Monoclinic Na2Li2HfS2O2 from first principles

This crystal was derived from Na2Li2ZrO4 (C2/m) by replacing 50% of the O by S in an ordered pattern, then replacing Zr by Hf.

We optimised the atoms and lattice with plane-wave HSE06 in VASP, keeping the symmetry. We then ran SCAN (VASP) on the result. For comparison we relaxed it with r2SCAN (VASP) and the machine-learned potential MACE-MPA-0.

Computing times, on virtual CPUs of a shared Intel Xeon server
Method | k-points | One run
HSE06 (VASP) | 4×4×4 | 15 min on 16 CPUs
r2SCAN (VASP) | 8×8×8 | 4.3 min on 4 CPUs
SCAN (VASP) | 8×8×8 | 6 min on 4 CPUs
TASK (VASP) | 8×8×8 | 23 min on 2 CPUs
MACE-MPA-0 | n/a | under 1 s on 1 CPU
One run is the wall time to compute the 9-atom cell from scratch, at fixed geometry with those k-points, plus any analysis of its bands, orbitals and charges, which differs between methods. Semilocal runs correct the energies, forces and stresses of HSE06 (VASP) for a coarse k-mesh, and a single run's time leaves them out.

A machine-learned potential finds that this structure, once disturbed, distorts and gains at least 24 meV per atom. The formation energy's elemental references include the S8 molecule. The HSE06 k-mesh is coarse, which can put its gap about 0.1 eV off.

Monoclinic, C2/m (No. 12), with a = 11.920 Å, b = 3.365 Å, c = 8.280 Å, β = 126.5°
Li 4i (0.3025, 0, 0.649)
S 4i (0.0695, 0, 0.355)
O 4i (0.6364, 0, 0.080)
Na 4i (0.3531, 0, 0.232)
Hf 2a (0, 0, 0)

Na has 3 O at 2.66 to 2.69 and 2 S at 2.72 Å; Li has 1 O at 1.90 and 3 S at 2.29 to 2.36 Å; Hf has 4 O at 2.15 and 2 S at 2.54 Å.

Band gap (eV): HSE06 gives 2.86, r2SCAN gives 2.25, SCAN gives 2.14
Formation energy (eV/atom): HSE06 gives −1.929, r2SCAN gives −2.060, MACE-MPA-0 gives −1.851
Volume per atom (Å³): HSE06 gives 14.83, r2SCAN gives 14.71, MACE-MPA-0 gives 15.20
Bulk modulus (GPa): MACE-MPA-0 gives 47
Harmonic-mean hole mass (m_e): r2SCAN gives 0.67, SCAN gives 0.66

In HSE06 the gap is indirect; the valence edge is mainly S p.

At 0 K, MACE-MPA-0 finds it unstable, with imaginary vibration at the zone centre (down to 135i cm⁻¹).